Relaxed structures: Cr6InSi

One point defect at a time was put into Cr6InSi: Si vacancy; In vacancy; Si-on-In antisite. The perfect cell has 32 atoms. Its lattice was held, and the atoms relaxed.

Cr6InSi (Pm-3), relaxed in PBEsol (Quantum ESPRESSO):
{"group": "Pm-3", "cell": {"a": 4.612}, "sites": [["Cr", "6g", 0, 0.2232, 0.5], ["In", "1b", 0.5, 0.5, 0.5], ["Si", "1a", 0, 0, 0]]}

A neutral Si vacancy in Cr6InSi (Pm-3), 32-atom cell, relaxed in r2SCAN (VASP):
{"group": "Im-3", "cell": {"a": 9.279}, "sites": [["Cr", "24g", 0, 0.1007, 0.2437], ["Cr", "24g", 0, 0.3955, 0.2506], ["In", "8c", 0.25, 0.25, 0.25], ["Si", "6b", 0, 0, 0.5]]}

A neutral Si vacancy in Cr6InSi (Pm-3), 32-atom cell, relaxed in PBEsol (Quantum ESPRESSO):
{"group": "Im-3", "cell": {"a": 9.224}, "sites": [["Cr", "24g", 0, 0.109, 0.2434], ["Cr", "24g", 0, 0.3894, 0.2496], ["In", "8c", 0.25, 0.25, 0.25], ["Si", "6b", 0, 0, 0.5]]}

A neutral In vacancy in Cr6InSi (Pm-3), 32-atom cell, relaxed in r2SCAN (VASP):
{"group": "Im-3", "cell": {"a": 9.279}, "sites": [["Cr", "24g", 0, 0.2366, 0.1331], ["Cr", "24g", 0, 0.2493, 0.3549], ["In", "6b", 0, 0, 0.5], ["Si", "8c", 0.25, 0.25, 0.25]]}

A neutral In vacancy in Cr6InSi (Pm-3), 32-atom cell, relaxed in PBEsol (Quantum ESPRESSO):
{"group": "Im-3", "cell": {"a": 9.224}, "sites": [["Cr", "24g", 0, 0.236, 0.129], ["Cr", "24g", 0, 0.2495, 0.3606], ["In", "6b", 0, 0, 0.5], ["Si", "8c", 0.25, 0.25, 0.25]]}

A neutral Si-on-In antisite in Cr6InSi (Pm-3), 32-atom cell, relaxed in r2SCAN (VASP):
{"group": "Im-3", "cell": {"a": 9.279}, "sites": [["Cr", "24g", 0, 0.2401, 0.1364], ["Cr", "24g", 0, 0.249, 0.3557], ["In", "6b", 0, 0, 0.5], ["Si", "2a", 0, 0, 0], ["Si", "8c", 0.25, 0.25, 0.25]]}

A neutral Si-on-In antisite in Cr6InSi (Pm-3), 32-atom cell, relaxed in PBEsol (Quantum ESPRESSO):
{"group": "Im-3", "cell": {"a": 9.224}, "sites": [["Cr", "24g", 0, 0.241, 0.1321], ["Cr", "24g", 0, 0.2494, 0.3616], ["In", "6b", 0, 0, 0.5], ["Si", "2a", 0, 0, 0], ["Si", "8c", 0.25, 0.25, 0.25]]}
